Relaxed structures from a DFT study of interstitial Cu in In2O3 (Ia-3)

They can include metastable forms and reference structures, such as a clean host or a free molecule. Learned potentials proposed many of the starting structures, and made any amorphous part.

A periodic cell (CuIn64O96, charge +2, atomic moments summing to 1 μB), relaxed in r2SCAN:
161
Lattice="-10.1568 -10.1568 0 -10.1568 0 -10.1568 0 -10.1568 -10.1568" pbc="T T T"
O -11.618 -11.483 -19.299
O -14.225 -13.768 -18.957
O -16.561 -16.184 -18.889
In -13.058 -15.396 -17.773
Cu -12.705 -12.688 -17.776
In -12.337 -9.991 -17.775
In -15.415 -12.764 -17.464
In -10.13 -7.601 -17.422
O -13.81 -11.307 -16.841
O -8.832 -9.21 -16.66
O -16.217 -18.888 -16.574
O -14.28 -16.702 -16.562
O -16.594 -14.313 -16.629
O -11.173 -11.624 -16.592
O -18.887 -16.58 -16.193
O -13.777 -13.905 -16.249
O -11.568 -8.815 -16.179
In -12.68 -17.458 -15.212
In -15.233 -15.262 -15.22
In -17.79 -13.049 -15.207
In -10.154 -10.161 -15.214
In -7.622 -7.968 -15.227
In -10.16 -5.078 -15.224
In -12.706 -12.393 -15.091
O -13.821 -18.974 -14.264
O -16.664 -16.58 -14.261
O -8.741 -11.504 -14.267
O -13.812 -8.848 -14.309
O -11.564 -13.921 -14.244
O -11.12 -16.668 -13.895
O -16.188 -13.811 -13.904
O -14.288 -11.573 -13.93
O -9.194 -8.731 -13.89
O -11.129 -6.51 -13.879
O -13.886 -16.207 -13.815
O -18.975 -14.267 -13.792
O -8.807 -14.273 -13.808
O -11.498 -11.134 -13.795
O -6.423 -9.191 -13.812
In -15.245 -17.777 -13.038
In -10.131 -12.715 -13.018
In -12.35 -15.251 -12.679
In -17.425 -15.241 -12.695
In -13.038 -10.134 -12.694
In -7.966 -10.147 -12.693
In -2.885 -10.142 -12.713
In -12.354 -5.102 -12.696
In -10.146 -17.771 -12.355
In -15.24 -12.7 -12.35
In -5.104 -12.678 -12.373
In -10.149 -7.612 -12.342
O -11.505 -19.341 -11.578
O -8.811 -16.201 -11.579
O -13.894 -14.259 -11.591
O -16.573 -11.124 -11.598
O -6.428 -11.119 -11.585
O -11.496 -9.169 -11.587
O -8.815 -6.041 -11.58
O -11.123 -13.811 -11.49
O -19.361 -11.58 -11.487
O -9.192 -11.569 -11.498
O -14.264 -8.726 -11.51
O -4.115 -8.724 -11.498
O -6.046 -6.499 -11.495
O -11.103 -3.662 -11.46
O -13.809 -11.494 -11.157
O -11.571 -16.575 -11.128
O -16.667 -13.896 -11.13
O -6.495 -13.889 -11.126
O -3.671 -11.471 -11.148
O -8.737 -8.808 -11.117
O -11.579 -6.388 -11.08
In -12.685 -2.842 -10.299
In -10.159 -20.285 -10.172
In -7.613 -17.425 -10.163
In -15.232 -15.227 -10.158
In -10.152 -15.232 -10.153
In -12.693 -13.033 -10.159
In -7.639 -12.352 -10.172
In -17.759 -12.343 -10.183
In -15.232 -10.158 -10.165
In -10.164 -10.153 -10.151
In -5.095 -10.139 -10.165
In -12.692 -7.971 -10.16
In -2.555 -7.934 -10.181
In -7.618 -7.268 -10.16
In -10.126 -5.069 -10.16
O -8.725 -13.893 -9.179
O -11.591 -11.491 -9.188
O -16.663 -8.814 -9.198
O -6.509 -8.806 -9.186
O -13.825 -6.419 -9.212
O -3.655 -6.405 -9.189
O -8.741 -3.726 -9.187
O -9.175 -16.662 -8.818
O -14.261 -13.802 -8.823
O -16.21 -11.581 -8.825
O -6.076 -11.578 -8.836
O -11.131 -8.727 -8.813
O -0.955 -8.689 -8.829
O -9.21 -6.47 -8.809
O -8.8 -0.923 -8.762
O -11.489 -14.267 -8.728
O -8.828 -11.126 -8.73
O -13.898 -9.18 -8.739
O -3.751 -9.161 -8.734
O -6.428 -6.045 -8.738
O -11.591 -3.918 -8.547
In -10.162 -12.697 -7.954
In -15.261 -7.635 -7.969
In -5.087 -7.598 -7.962
In -9.983 -2.472 -7.929
In -7.979 -15.248 -7.62
In -12.36 -10.162 -7.615
In -17.414 -10.146 -7.615
In -7.292 -10.143 -7.636
In -7.943 -5.091 -7.599
In -2.874 -5.073 -7.618
In -10.147 -7.636 -7.273
In -5.073 -2.54 -7.28
O -13.901 -11.127 -6.506
O -8.806 -9.19 -6.497
O -11.485 -6.073 -6.503
O -1.337 -6.056 -6.494
O -6.406 -4.111 -6.504
O -9.182 -13.813 -6.409
O -11.128 -11.591 -6.41
O -6.025 -8.765 -6.426
O -4.104 -6.508 -6.421
O -9.16 -3.656 -6.4
O -6.509 -1.344 -6.055
O -6.497 -11.509 -6.048
O -11.579 -8.829 -6.045
O -8.726 -6.429 -6.05
O -3.643 -3.745 -6.045
In -12.697 -12.359 -5.076
In -10.159 -10.164 -5.076
In -5.108 -10.167 -5.076
In -7.616 -7.968 -5.075
In -2.543 -7.264 -5.073
In -10.14 -5.096 -5.071
In -5.071 -5.082 -5.082
In -7.596 -2.883 -5.063
In -5.083 -0.005 -5.082
O -8.725 -11.496 -4.104
O -6.498 -6.427 -4.117
O -1.426 -3.741 -4.076
O -6.42 -9.195 -3.655
O -9.188 -8.736 -3.74
O -6.043 -3.667 -3.737
O -4.11 -1.425 -3.744
O -11.497 -11.132 -3.643
O -3.739 -6.066 -3.646
In -10.153 -12.691 -2.883
In -5.085 -7.624 -2.892
In -7.966 -10.152 -2.54
In -7.27 -5.09 -2.543
O -3.737 -4.102 -1.439
O -6.042 -6.506 -1.345
O -8.727 -8.812 -0.974
In -5.083 -5.075 -0.022

A periodic cell (CuIn32O48, charge +1), relaxed in r2SCAN:
81
Lattice="0 0 -10.1568 0 10.1568 0 10.1568 0 0" pbc="T T T"
In 7.576 2.161 -10.155
In 5.077 5.066 -10.154
In 0.001 0.017 -10.146
In 7.561 7.291 -10.132
In 2.721 8.04 -10.079
In 9.979 4.721 -9.985
O 3.653 1.341 -9.182
O 6.507 3.736 -9.177
O 8.746 8.802 -9.181
O 1.518 6.451 -9.131
O 9.182 1.443 -8.818
O 6.027 6.501 -8.799
O 4.192 8.795 -8.767
O 6.416 0.974 -8.718
O 1.011 3.575 -8.742
O 3.734 4.102 -8.731
O 8.804 6.021 -8.732
O 1.374 9.192 -8.747
In 5.072 2.543 -7.947
In 0.01 7.624 -7.921
In 2.894 0.021 -7.591
In 2.218 5.037 -7.575
In 7.235 5.077 -7.587
In 7.949 10.154 -7.617
In 10.136 2.504 -7.219
In 5.078 7.615 -7.24
O 1.337 0.962 -6.496
O 8.799 4.097 -6.516
O 3.732 6.043 -6.491
O 6.411 9.197 -6.499
O 4.102 1.437 -6.405
O 6.018 3.658 -6.404
O 0.97 6.479 -6.421
O 9.184 8.732 -6.421
O 8.701 1.333 -6.045
O 1.409 3.722 -6.021
O 6.476 6.417 -6.029
O 3.647 8.815 -6.037
In 5.067 0.006 -5.07
In 10.144 0.018 -5.096
In 2.536 2.196 -5.06
In 7.587 2.879 -5.078
In 5.048 5.076 -5.054
In 10.141 5.06 -5.087
In 2.539 7.269 -5.077
In 7.582 7.976 -5.097
O 8.7 6.415 -4.169
O 6.481 1.348 -4.103
O 3.615 3.75 -4.084
O 1.425 8.835 -4.14
O 0.956 1.415 -3.744
O 9.162 3.656 -3.743
O 6.392 4.111 -3.655
O 1.309 6.05 -3.656
O 4.075 6.5 -3.716
O 6.03 8.732 -3.735
O 8.779 9.226 -3.703
O 3.727 0.972 -3.647
In 10.109 7.667 -3.055
In 5.054 2.551 -2.883
In 7.925 5.095 -2.58
In 2.193 10.155 -2.552
In 7.253 0.007 -2.546
In 2.83 5.09 -2.504
In 10.129 2.509 -2.228
In 5.076 7.613 -2.204
O 8.802 0.952 -1.418
O 1.278 4.077 -1.375
O 6.41 6.044 -1.417
O 9.075 6.624 -1.447
O 0.926 8.716 -1.37
O 3.741 9.214 -1.421
O 6.029 1.438 -1.348
O 4.083 3.668 -1.341
O 1.417 1.325 -0.98
O 8.633 3.701 -1.023
O 6.487 8.829 -0.967
O 3.663 6.438 -0.946
Cu 0.51 6.91 -0.501
In 5.093 0.037 -0.004
In 2.556 2.86 -0.012

A periodic cell (CuIn64O96, charge +1), relaxed in r2SCAN:
161
Lattice="-10.1568 -10.1568 0 -10.1568 0 -10.1568 0 -10.1568 -10.1568" pbc="T T T"
In -15.232 -15.236 -20.305
O -11.583 -11.48 -19.352
O -14.271 -13.807 -18.969
O -16.572 -16.218 -18.879
In -13.034 -15.236 -17.778
In -12.352 -10.153 -17.784
In -15.217 -12.698 -17.407
In -10.168 -7.646 -17.369
O -16.568 -14.263 -16.65
O -13.894 -11.109 -16.658
O -8.808 -9.19 -16.657
O -16.2 -18.899 -16.574
O -14.262 -16.661 -16.578
O -11.122 -11.572 -16.592
O -18.89 -16.583 -16.169
O -13.811 -13.894 -16.208
O -11.603 -8.818 -16.201
In -12.692 -17.443 -15.252
In -12.716 -12.331 -15.264
In -10.157 -10.135 -15.256
In -15.231 -15.238 -15.236
In -17.77 -13.036 -15.225
In -7.603 -7.969 -15.227
In -10.162 -5.084 -15.216
O -13.805 -18.976 -14.27
O -16.652 -16.579 -14.268
O -11.595 -13.896 -14.343
O -8.713 -11.475 -14.303
O -13.82 -8.808 -14.255
O -11.123 -16.649 -13.907
O -16.201 -13.814 -13.896
O -14.268 -11.578 -13.892
O -11.522 -11.081 -13.864
O -9.185 -8.731 -13.896
O -11.138 -6.515 -13.891
O -13.893 -16.208 -13.827
O -18.972 -14.263 -13.806
O -8.834 -14.269 -13.816
O -6.41 -9.194 -13.807
In -10.189 -12.643 -13.225
In -15.23 -17.772 -13.047
In -12.369 -15.208 -12.753
In -17.431 -15.241 -12.697
In -7.958 -10.154 -12.706
In -2.874 -10.162 -12.708
In -13.05 -10.15 -12.691
In -12.357 -5.084 -12.686
In -10.165 -17.796 -12.39
In -15.239 -12.697 -12.356
In -5.066 -12.701 -12.361
In -10.161 -7.626 -12.353
O -11.495 -19.343 -11.586
O -13.894 -14.274 -11.587
O -11.236 -13.666 -11.626
O -16.573 -11.13 -11.583
O -6.411 -11.098 -11.578
O -11.501 -9.2 -11.578
O -8.818 -6.059 -11.59
O -8.867 -16.236 -11.531
O -19.343 -11.578 -11.494
O -9.226 -11.601 -11.535
O -14.277 -8.723 -11.487
O -4.104 -8.73 -11.509
O -6.044 -6.512 -11.501
O -11.129 -3.655 -11.493
O -11.674 -16.6 -11.186
O -16.654 -13.903 -11.127
O -6.491 -13.875 -11.108
O -13.816 -11.491 -11.122
O -3.651 -11.491 -11.134
O -8.727 -8.836 -11.132
O -11.582 -6.429 -11.123
Cu -9.646 -13.417 -10.66
In -10.15 -20.304 -10.155
In -7.588 -17.459 -10.164
In -15.228 -15.246 -10.164
In -17.771 -12.358 -10.159
In -15.234 -10.162 -10.152
In -10.148 -10.155 -10.157
In -5.051 -10.121 -10.166
In -12.697 -7.967 -10.154
In -2.569 -7.991 -10.158
In -7.617 -7.278 -10.164
In -10.158 -5.081 -10.159
In -12.697 -2.876 -10.155
In -12.736 -13.032 -10.144
In -7.43 -12.271 -10.081
In -10.321 -15.606 -9.979
O -11.551 -11.538 -9.182
O -16.651 -8.829 -9.183
O -6.499 -8.807 -9.187
O -13.81 -6.421 -9.187
O -3.638 -6.418 -9.179
O -8.733 -3.738 -9.193
O -8.62 -13.856 -9.128
O -14.258 -13.813 -8.809
O -16.201 -11.593 -8.815
O -5.952 -11.518 -8.773
O -11.119 -8.755 -8.82
O -0.965 -8.693 -8.824
O -9.184 -6.508 -8.826
O -9.132 -16.744 -8.736
O -11.491 -14.312 -8.737
O -8.774 -11.125 -8.75
O -13.885 -9.197 -8.725
O -3.738 -9.178 -8.724
O -6.412 -6.043 -8.74
O -11.498 -4.1 -8.731
O -8.813 -0.966 -8.735
In -15.223 -7.629 -7.954
In -5.083 -7.605 -7.954
In -10.154 -2.535 -7.967
In -10.134 -12.696 -7.922
In -7.927 -15.271 -7.569
In -17.426 -10.167 -7.617
In -12.345 -10.169 -7.617
In -7.258 -10.132 -7.599
In -7.954 -5.075 -7.631
In -2.905 -5.082 -7.589
In -10.147 -7.63 -7.288
In -5.075 -2.541 -7.27
O -13.881 -11.135 -6.502
O -8.812 -9.192 -6.504
O -11.491 -6.068 -6.524
O -1.342 -6.045 -6.501
O -6.414 -4.114 -6.503
O -9.181 -13.835 -6.417
O -11.113 -11.595 -6.412
O -6.05 -8.717 -6.41
O -4.121 -6.502 -6.404
O -9.179 -3.648 -6.425
O -11.577 -8.83 -6.055
O -8.725 -6.422 -6.067
O -6.501 -11.496 -6.042
O -3.661 -3.742 -6.032
O -6.494 -1.348 -6.049
In -12.69 -12.364 -5.074
In -15.226 -10.163 -5.081
In -10.151 -10.163 -5.08
In -5.083 -10.147 -5.068
In -7.62 -7.948 -5.071
In -2.555 -7.271 -5.067
In -10.15 -5.092 -5.112
In -5.095 -5.08 -5.058
In -7.605 -2.892 -5.088
O -8.729 -11.499 -4.107
O -6.531 -6.405 -4.08
O -1.425 -3.744 -4.099
O -9.188 -8.737 -3.75
O -11.493 -11.129 -3.658
O -6.069 -3.657 -3.719
O -4.104 -1.435 -3.742
O -6.424 -9.178 -3.647
O -3.751 -6.046 -3.641
In -10.156 -12.696 -2.873
In -5.091 -7.609 -2.871
In -7.956 -10.164 -2.54
In -7.32 -5.066 -2.503
O -3.739 -4.109 -1.42
O -6.068 -6.485 -1.335
O -8.73 -8.817 -0.978

A periodic cell (CuIn32O48, charge +1), relaxed in r2SCAN:
81
Lattice="0 0 -10.1568 0 10.1568 0 10.1568 0 0" pbc="T T T"
In 5.095 0.022 -10.154
In 2.547 2.902 -10.144
In 7.614 7.294 -10.145
O 3.668 1.366 -9.189
O 6.458 3.726 -9.213
O 1.414 6.494 -9.156
O 8.756 8.834 -9.193
O 9.198 1.437 -8.821
O 0.981 3.704 -8.792
O 8.745 5.97 -8.766
O 6.02 6.53 -8.821
O 4.128 8.759 -8.803
O 1.407 9.318 -8.787
O 6.432 0.98 -8.726
O 3.749 4.133 -8.722
In 5.074 2.532 -7.965
In 0.118 7.868 -7.999
In 2.932 0.039 -7.602
In 7.961 0.032 -7.606
In 7.11 5.049 -7.643
In 2.259 5.109 -7.607
In 0.028 2.515 -7.28
In 5.091 7.649 -7.26
Cu 9.716 5.638 -7.099
O 8.75 4.053 -6.573
O 1.366 0.981 -6.491
O 3.751 6.079 -6.467
O 6.451 9.189 -6.49
O 4.135 1.436 -6.404
O 6.006 3.645 -6.398
O 1.037 6.594 -6.38
O 9.224 8.783 -6.419
O 8.748 1.364 -6.036
O 1.428 3.76 -6.017
O 6.51 6.42 -6.04
O 3.676 8.842 -6.033
In 5.11 0.006 -5.064
In 2.571 2.198 -5.065
In 7.596 2.878 -5.075
In 7.657 7.947 -5.081
In 0.013 0.036 -5.049
In 5.086 5.094 -5.047
In 2.6 7.327 -5.014
In 0.135 4.99 -4.807
O 6.512 1.345 -4.098
O 3.654 3.755 -4.092
O 8.78 6.401 -4.084
O 1.439 8.846 -4.091
O 0.988 1.462 -3.727
O 9.161 3.617 -3.708
O 4.145 6.516 -3.708
O 6.078 8.726 -3.737
O 8.826 9.195 -3.655
O 3.759 0.977 -3.648
O 6.426 4.116 -3.642
O 1.404 6.107 -3.574
In 5.088 2.543 -2.869
In 0.005 7.661 -2.858
In 2.219 0.029 -2.53
In 7.282 0.007 -2.539
In 2.932 5.09 -2.502
In 7.947 5.089 -2.51
In 0.012 2.541 -2.166
In 5.105 7.644 -2.182
O 8.818 0.986 -1.434
O 1.353 4.133 -1.425
O 6.423 6.065 -1.411
O 3.762 9.212 -1.427
O 6.062 1.434 -1.338
O 4.118 3.658 -1.327
O 9.19 6.532 -1.326
O 0.984 8.761 -1.33
O 1.444 1.371 -0.968
O 8.748 3.753 -0.958
O 3.663 6.444 -0.951
O 6.523 8.836 -0.957
In 0.002 0.046 -0.035
In 7.622 2.212 -0.001
In 0.025 5.111 -0.026
In 5.072 5.096 -0.011
In 2.575 8.005 -0.01

A periodic cell (CuIn64O96, charge +1), relaxed in r2SCAN:
161
Lattice="-10.1568 -10.1568 0 -10.1568 0 -10.1568 0 -10.1568 -10.1568" pbc="T T T"
O -11.573 -11.478 -19.373
O -14.296 -13.791 -18.999
O -16.586 -16.195 -18.9
In -13.212 -15.268 -17.841
In -12.363 -10.139 -17.772
In -15.246 -12.683 -17.428
In -10.156 -7.615 -17.439
O -16.577 -14.258 -16.667
O -13.876 -11.151 -16.666
O -8.817 -9.196 -16.668
O -16.208 -18.887 -16.576
O -14.337 -16.67 -16.584
O -11.111 -11.57 -16.601
O -18.888 -16.576 -16.216
O -13.812 -13.916 -16.215
O -11.579 -8.813 -16.207
In -12.749 -17.45 -15.268
In -12.665 -12.399 -15.252
In -15.234 -20.308 -15.235
In -15.264 -15.23 -15.228
In -17.782 -13.034 -15.237
In -15.21 -10.175 -15.239
In -10.154 -10.148 -15.236
In -7.624 -7.958 -15.236
In -9.965 -15.417 -14.845
O -13.824 -18.97 -14.266
O -16.676 -16.572 -14.257
O -8.73 -11.49 -14.257
O -13.796 -8.827 -14.273
O -11.527 -13.952 -14.241
O -11.19 -16.761 -13.867
O -16.216 -13.804 -13.896
O -14.238 -11.612 -13.912
O -9.19 -8.727 -13.893
O -11.123 -6.498 -13.889
O -13.902 -16.203 -13.83
O -18.98 -14.26 -13.804
O -11.498 -11.147 -13.836
O -6.422 -9.183 -13.813
O -8.734 -14.202 -13.727
In -15.249 -17.77 -13.036
In -10.17 -12.663 -13.012
In -17.44 -15.231 -12.693
In -12.394 -15.243 -12.673
In -13.032 -10.17 -12.707
In -2.892 -10.151 -12.7
In -7.958 -10.142 -12.689
In -12.352 -5.078 -12.691
In -15.228 -12.698 -12.366
In -10.158 -17.81 -12.319
In -5.068 -12.679 -12.347
In -10.157 -7.613 -12.349
O -11.513 -19.339 -11.585
O -8.827 -16.198 -11.626
O -13.908 -14.266 -11.576
O -16.559 -11.124 -11.602
O -6.419 -11.12 -11.582
O -11.491 -9.196 -11.594
O -8.818 -6.041 -11.565
O -11.135 -13.809 -11.496
O -19.342 -11.573 -11.509
O -9.183 -11.571 -11.489
O -14.256 -8.743 -11.505
O -4.113 -8.723 -11.5
O -6.05 -6.5 -11.491
O -11.129 -3.645 -11.479
O -11.586 -16.573 -11.128
O -16.661 -13.898 -11.129
O -6.497 -13.881 -11.123
O -13.802 -11.504 -11.135
O -3.651 -11.485 -11.12
O -8.732 -8.806 -11.119
O -11.581 -6.416 -11.113
In -7.623 -17.428 -10.161
In -10.156 -15.229 -10.163
In -17.747 -12.336 -10.192
In -7.617 -12.344 -10.15
In -15.222 -10.164 -10.165
In -10.154 -10.157 -10.155
In -5.085 -10.145 -10.159
In -12.693 -7.973 -10.168
In -2.553 -7.951 -10.154
In -7.615 -7.269 -10.153
In -10.156 -5.069 -10.16
In -5.081 -5.075 -10.152
In -12.702 -2.873 -10.164
In -12.697 -13.037 -10.148
O -8.73 -13.892 -9.193
O -11.58 -11.495 -9.184
O -16.655 -8.818 -9.209
O -6.505 -8.804 -9.181
O -13.862 -6.442 -9.237
O -3.658 -6.413 -9.182
O -8.744 -3.691 -9.197
O -9.193 -16.663 -8.836
O -14.267 -13.809 -8.814
O -16.197 -11.583 -8.819
O -6.045 -11.573 -8.819
O -11.12 -8.734 -8.827
O -0.976 -8.729 -8.825
O -9.174 -6.472 -8.784
O -8.767 -0.878 -8.805
O -11.495 -14.265 -8.731
O -8.816 -11.122 -8.723
O -13.888 -9.189 -8.734
O -3.744 -9.185 -8.732
O -6.418 -6.038 -8.724
O -11.515 -4.124 -8.702
In -10.158 -12.695 -7.958
In -15.263 -7.638 -7.985
In -5.074 -7.613 -7.956
In -10.075 -2.354 -8.047
In -7.967 -15.231 -7.622
In -12.351 -10.161 -7.618
In -7.268 -10.156 -7.62
In -17.406 -10.137 -7.621
In -7.93 -5.053 -7.62
In -2.876 -5.075 -7.614
In -10.14 -7.654 -7.29
In -5.067 -2.534 -7.275
Cu -10.694 -4.542 -6.841
O -11.62 -6.156 -6.65
O -13.892 -11.121 -6.501
O -8.803 -9.178 -6.501
O -1.338 -6.048 -6.502
O -6.424 -4.097 -6.479
O -9.13 -3.536 -6.463
O -9.189 -13.809 -6.418
O -11.122 -11.576 -6.414
O -6.029 -8.742 -6.42
O -4.107 -6.501 -6.414
O -6.495 -1.331 -6.056
O -6.501 -11.492 -6.045
O -11.581 -8.816 -6.046
O -8.735 -6.412 -6.005
O -3.651 -3.734 -6.048
In -12.692 -12.349 -5.077
In -10.159 -10.151 -5.073
In -7.583 -7.987 -5.079
In -2.533 -7.273 -5.076
In -5.062 -5.078 -5.074
In -0.001 -5.076 -5.077
In -7.571 -2.842 -5.043
O -8.733 -11.489 -4.117
O -6.505 -6.417 -4.111
O -1.429 -3.733 -4.098
O -6.398 -9.199 -3.658
O -9.177 -8.715 -3.743
O -6.014 -3.653 -3.73
O -4.108 -1.417 -3.738
O -11.498 -11.116 -3.647
O -3.736 -6.056 -3.644
In -10.162 -12.691 -2.882
In -5.064 -7.632 -2.888
In -7.948 -10.161 -2.555
In -7.209 -5.084 -2.508
O -3.737 -4.103 -1.426
O -6.043 -6.523 -1.341
O -8.716 -8.813 -0.985
In -10.161 -10.123 -0.04
In -5.097 -5.074 -0.026

A periodic cell (CuIn64O96, charge +2, atomic moments summing to 1 μB), relaxed in r2SCAN:
161
Lattice="-10.1568 -10.1568 0 -10.1568 0 -10.1568 0 -10.1568 -10.1568" pbc="T T T"
In -10.158 -10.175 -20.294
O -11.599 -11.488 -19.345
O -14.27 -13.787 -18.986
O -16.583 -16.208 -18.917
In -13.096 -15.223 -17.81
In -12.356 -10.145 -17.774
In -10.15 -7.61 -17.467
In -15.246 -12.69 -17.438
O -16.577 -14.257 -16.681
O -13.905 -11.119 -16.68
O -8.822 -9.188 -16.675
O -16.212 -18.888 -16.591
O -14.289 -16.654 -16.586
O -11.127 -11.595 -16.578
O -18.889 -16.572 -16.262
O -13.801 -13.891 -16.207
O -11.579 -8.814 -16.22
In -10.435 -14.984 -15.489
In -7.626 -7.952 -15.254
In -12.732 -17.44 -15.25
In -15.25 -15.226 -15.244
In -17.781 -13.027 -15.246
In -12.733 -12.3 -15.246
In -15.22 -10.169 -15.238
In -10.158 -10.155 -15.248
O -13.825 -18.969 -14.27
O -16.676 -16.568 -14.272
O -8.744 -11.543 -14.261
O -13.808 -8.81 -14.275
O -11.637 -13.839 -14.25
O -11.109 -16.626 -13.92
O -8.813 -14.344 -13.876
O -16.211 -13.802 -13.906
O -14.272 -11.568 -13.893
O -9.191 -8.738 -13.904
O -11.122 -6.492 -13.905
O -13.891 -16.207 -13.825
O -18.977 -14.248 -13.825
O -11.499 -11.11 -13.816
O -6.429 -9.187 -13.828
In -15.26 -17.77 -13.044
In -10.173 -12.674 -13.032
In -17.445 -15.226 -12.698
In -12.375 -15.244 -12.694
In -2.919 -10.165 -12.715
In -13.038 -10.145 -12.693
In -7.964 -10.145 -12.703
In -12.345 -5.07 -12.703
In -15.241 -12.692 -12.363
In -10.156 -7.61 -12.36
In -10.312 -17.91 -12.285
In -5.047 -12.654 -12.344
O -8.84 -16.225 -11.868
O -13.894 -14.261 -11.588
O -16.576 -11.114 -11.591
O -6.426 -11.115 -11.591
O -11.499 -9.176 -11.583
O -8.822 -6.039 -11.551
O -11.561 -19.42 -11.534
O -11.121 -13.834 -11.53
O -19.345 -11.566 -11.507
O -9.192 -11.573 -11.503
O -14.273 -8.722 -11.5
O -4.126 -8.723 -11.506
O -6.058 -6.493 -11.499
O -11.124 -3.643 -11.495
O -11.592 -16.604 -11.132
O -16.661 -13.887 -11.138
O -6.458 -13.849 -11.08
O -13.81 -11.497 -11.138
O -3.656 -11.485 -11.123
O -8.736 -8.805 -11.125
O -11.579 -6.411 -11.123
In -7.602 -17.451 -10.198
In -15.242 -15.224 -10.167
In -10.16 -15.235 -10.204
In -12.701 -13.035 -10.166
In -17.767 -12.348 -10.171
In -7.627 -12.322 -10.156
In -15.228 -10.161 -10.161
In -10.162 -10.144 -10.161
In -5.09 -10.144 -10.163
In -12.695 -7.957 -10.162
In -7.62 -7.267 -10.151
In -12.693 -2.875 -10.169
In -2.579 -7.971 -10.135
In -15.21 -5.073 -10.141
In -10.166 -5.075 -10.143
O -8.739 -13.902 -9.242
O -11.582 -11.496 -9.202
O -16.664 -8.819 -9.212
O -6.508 -8.803 -9.187
O -13.818 -6.423 -9.197
O -3.658 -6.405 -9.197
O -8.731 -3.732 -9.2
O -9.178 -16.661 -8.925
O -11.494 -14.272 -8.766
O -14.268 -13.806 -8.824
O -16.205 -11.581 -8.823
O -6.05 -11.576 -8.826
O -11.124 -8.724 -8.812
O -0.972 -8.724 -8.828
O -8.826 -11.122 -8.731
O -13.893 -9.182 -8.74
O -3.748 -9.188 -8.73
O -9.167 -6.48 -8.713
O -6.422 -6.037 -8.726
O -11.5 -4.104 -8.718
O -8.809 -0.965 -8.744
In -10.167 -12.698 -7.979
In -15.245 -7.624 -7.972
In -5.068 -7.602 -7.978
In -10.165 -2.504 -8.01
In -7.957 -15.223 -7.656
In -17.429 -10.152 -7.629
In -12.355 -10.157 -7.63
In -7.269 -10.166 -7.643
In -2.876 -5.068 -7.63
In -7.944 -5.044 -7.626
In -10.175 -7.63 -7.253
In -5.069 -2.529 -7.287
O -11.557 -6.066 -6.569
O -13.892 -11.118 -6.511
O -8.792 -9.149 -6.509
O -6.001 -8.756 -6.452
O -1.334 -6.046 -6.527
O -6.426 -4.113 -6.488
O -9.177 -3.609 -6.47
O -9.182 -13.803 -6.448
O -11.115 -11.564 -6.43
O -4.107 -6.497 -6.425
O -6.513 -11.485 -6.053
O -3.652 -3.729 -6.06
O -6.504 -1.341 -6.061
O -11.578 -8.806 -6.038
O -8.825 -6.372 -5.801
In -10.155 -15.226 -5.102
In -12.687 -12.343 -5.093
In -15.243 -10.151 -5.094
In -10.155 -10.143 -5.085
In -7.513 -8.041 -5.148
In -2.53 -7.273 -5.092
In -5.056 -5.072 -5.091
In -7.599 -2.875 -5.09
O -8.73 -11.451 -4.115
O -6.529 -6.412 -4.114
O -1.421 -3.724 -4.118
Cu -8.955 -6.221 -3.782
O -4.109 -1.421 -3.757
O -11.494 -11.097 -3.661
O -6.413 -9.189 -3.661
O -9.181 -8.623 -3.743
O -3.747 -6.043 -3.656
O -6.021 -3.62 -3.738
In -10.163 -12.682 -2.887
In -5.064 -7.618 -2.887
In -7.956 -10.145 -2.536
In -7.104 -4.968 -2.473
O -3.738 -4.106 -1.435
O -6.045 -6.488 -1.342
O -8.769 -8.806 -0.976

A periodic cell (CuIn32O48, charge +2, atomic moments summing to 1 μB), relaxed in r2SCAN:
81
Lattice="0 0 -10.1568 0 10.1568 0 10.1568 0 0" pbc="T T T"
In 7.651 2.18 -10.145
In 5.069 5.106 -10.15
O 3.639 1.304 -9.254
O 6.519 3.742 -9.172
O 1.433 6.413 -9.209
O 8.721 8.808 -9.202
O 9.18 1.394 -8.824
O 0.958 3.644 -8.828
O 3.725 4.121 -8.766
O 8.836 6.036 -8.752
O 6.067 6.489 -8.833
O 4.089 8.711 -8.847
O 1.328 9.177 -8.766
O 6.408 0.948 -8.737
In 5.053 2.541 -8.135
In 0.004 7.612 -7.995
In 7.313 5.077 -7.657
In 2.837 10.152 -7.675
In 2.187 5.078 -7.644
In 7.945 10.131 -7.622
In 10.136 2.524 -7.314
In 5.055 7.563 -7.336
O 3.924 1.606 -6.559
O 1.313 0.95 -6.523
O 8.781 4.097 -6.51
O 3.747 6.012 -6.503
O 6.392 9.116 -6.493
O 0.965 6.504 -6.448
O 9.178 8.707 -6.448
O 5.988 3.448 -6.338
O 8.744 1.314 -6.051
O 1.369 3.759 -6.077
O 6.515 6.342 -6.082
O 3.603 8.79 -6.118
Cu 5.129 2.105 -5.251
In 2.375 2.239 -5.078
In 10.152 5.106 -5.106
In 2.513 7.234 -5.103
In 7.67 7.895 -5.118
In 0.008 10.107 -5.106
In 7.786 2.875 -5.019
In 5.099 5.115 -5.045
In 5.036 9.771 -4.978
O 6.519 1.325 -4.126
O 3.684 3.696 -4.115
O 8.739 6.393 -4.112
O 1.458 8.808 -4.131
O 3.838 0.992 -3.818
O 0.974 1.386 -3.726
O 9.264 3.669 -3.718
O 6.456 4.069 -3.658
O 1.345 6.037 -3.671
O 4.11 6.515 -3.746
O 6.139 8.61 -3.69
O 8.832 9.166 -3.678
In 0.017 7.606 -2.889
In 5.125 2.588 -2.711
In 2.199 10.143 -2.559
In 2.868 5.085 -2.543
In 7.992 5.072 -2.524
In 7.321 10.092 -2.508
In 0.016 2.526 -2.174
In 5.089 7.566 -2.159
O 3.76 9.201 -1.498
O 8.827 0.959 -1.438
O 1.347 4.101 -1.438
O 6.429 6.005 -1.424
O 9.203 6.499 -1.353
O 0.977 8.729 -1.366
O 6.087 1.381 -1.332
O 4.093 3.675 -1.308
O 1.438 1.321 -0.988
O 8.737 3.721 -0.965
O 3.647 6.42 -0.981
O 6.504 8.784 -0.964
In 2.503 2.876 -0.004
In 0.015 5.076 -0.018
In 7.643 7.257 -0.015
In 2.521 7.956 -0.035
In 5.087 10.108 -0.008
In 10.152 10.135 -0.02
